Ca4BiSbO (I4mm)

Ca4BiSbO was built from Ca4AsSbO (I4mm; itself made from Ca4As2O by substitution) by replacing As by Bi.

Method
The geometry is from PBEsol (Quantum ESPRESSO, 90 Ry cutoff) under symmetry constraints. Single-point runs followed with the hybrid HSE06@PBE (GPAW) and MS2 (VASP). Values from the machine-learned potential MACE-MPA-0 follow a separate relaxation.

Computing times, on virtual CPUs of a shared server
Method | k-points | One run
PBEsol (Quantum ESPRESSO) | 5×5×5 | 3.4 min on 4 CPUs
MS2 (VASP) | 5×5×5 | not given
HSE06@PBE (GPAW) | 3×3×3 | not given
MACE-MPA-0 | n/a | under 1 s on 1 CPU
One run is the wall time to compute the 7-atom cell from scratch, at fixed geometry with those k-points, plus any analysis of its bands, orbitals and charges, which differs between methods.

Spin-orbit coupling is left out of the properties listed below, though the crystal holds Bi.

Structure
{"space_group": "I4mm (No. 107)", "abc_angstrom": [4.658, 4.658, 16.362], "angles": [90, 90, 90], "sites": [["O", "2a", 0, 0, 0.5101], ["Ca", "2a", 0, 0, 0.3288], ["Ca", "2a", 0, 0, 0.66], ["Ca", "4b", 0, 0.5, 0.0018], ["Bi", "2a", 0, 0, 0.8591], ["Sb", "2a", 0, 0, 0.1384]]}

Properties
Band gap (eV): PBEsol gives 0.81, HSE06@PBE gives 1.67, MS2 gives 1.03
Formation energy (eV/atom): PBEsol gives −1.631, MACE-MPA-0 gives −1.608
Volume per atom (Å³): PBEsol gives 25.36, MACE-MPA-0 gives 26.88
Bulk modulus (GPa): MACE-MPA-0 gives 44

In PBEsol the gap is indirect; the valence edge is mainly Bi p and Sb p; the conduction edge is mainly Ca d.

Stability
At 0 K, MACE-MPA-0 finds no imaginary vibration in a supercell of 56 atoms.